Relaxed structures: CdHgZn2S4

The Zn and Cd atoms of CdHgZn2S4 were arranged in different patterns on the sites that they share. All patterns used one cell of 16 atoms with 6 of these sites, and the atoms and the lattice relaxed.

CdHgZn2S4 (Aem2), relaxed in PBEsol (VASP):
{"group": "Aem2", "cell": {"a": 7.966, "b": 7.922, "c": 11.136}, "sites": [["Cd", "4b", 0.5, 0, 0.0138], ["Hg", "4c", 0.2401, 0.25, 0.7643], ["S", "4c", 0.0165, 0.25, 0.1284], ["S", "4c", 0.4826, 0.25, 0.1515], ["S", "8d", 0.2347, 0.0167, 0.3912], ["Zn", "4a", 0, 0, 0.0145], ["Zn", "4c", 0.2386, 0.25, 0.2648]]}

CdHgZn2S4 (Aem2), relaxed in r2SCAN (VASP):
{"group": "Aem2", "cell": {"a": 8.032, "b": 7.978, "c": 11.195}, "sites": [["Cd", "4b", 0.5, 0, 0.0138], ["Hg", "4c", 0.2397, 0.25, 0.7639], ["S", "4c", 0.0173, 0.25, 0.1281], ["S", "4c", 0.4819, 0.25, 0.152], ["S", "8d", 0.2342, 0.0172, 0.3913], ["Zn", "4a", 0, 0, 0.0143], ["Zn", "4c", 0.2383, 0.25, 0.265]]}

CdHgZn2S4 (Aem2), relaxed in N12 (VASP):
{"group": "Aem2", "cell": {"a": 7.968, "b": 7.93, "c": 11.137}, "sites": [["Cd", "4b", 0.5, 0, 0.0148], ["Hg", "4c", 0.24, 0.25, 0.7644], ["S", "4c", 0.0166, 0.25, 0.1282], ["S", "4c", 0.4825, 0.25, 0.1513], ["S", "8d", 0.2354, 0.017, 0.3913], ["Zn", "4a", 0, 0, 0.0138], ["Zn", "4c", 0.2389, 0.25, 0.2645]]}

CdHgZn2S4 (Ama2), relaxed in PBEsol (VASP):
{"group": "Ama2", "cell": {"a": 7.933, "b": 7.969, "c": 11.141}, "sites": [["Cd", "4a", 0, 0, 0.0174], ["Hg", "4b", 0.25, 0.2563, 0.766], ["S", "4b", 0.25, 0.0186, 0.3964], ["S", "4b", 0.25, 0.4848, 0.3838], ["S", "8c", 0.0164, 0.2634, 0.1387], ["Zn", "4a", 0, 0, 0.5144], ["Zn", "4b", 0.25, 0.2505, 0.2644]]}

CdHgZn2S4 (Ama2), relaxed in r2SCAN (VASP):
{"group": "Ama2", "cell": {"a": 7.991, "b": 8.032, "c": 11.205}, "sites": [["Cd", "4a", 0, 0, 0.017], ["Hg", "4b", 0.25, 0.2574, 0.7661], ["S", "4b", 0.25, 0.0198, 0.3967], ["S", "4b", 0.25, 0.4849, 0.3834], ["S", "8c", 0.0169, 0.2635, 0.1385], ["Zn", "4a", 0, 0, 0.515], ["Zn", "4b", 0.25, 0.2516, 0.2644]]}

CdHgZn2S4 (Ama2), relaxed in N12 (VASP):
{"group": "Ama2", "cell": {"a": 7.935, "b": 7.971, "c": 11.146}, "sites": [["Cd", "4a", 0, 0, 0.0177], ["Hg", "4b", 0.25, 0.2547, 0.7678], ["S", "4b", 0.25, 0.0193, 0.396], ["S", "4b", 0.25, 0.4831, 0.3847], ["S", "8c", 0.0159, 0.2635, 0.1384], ["Zn", "4a", 0, 0, 0.5139], ["Zn", "4b", 0.25, 0.251, 0.2629]]}
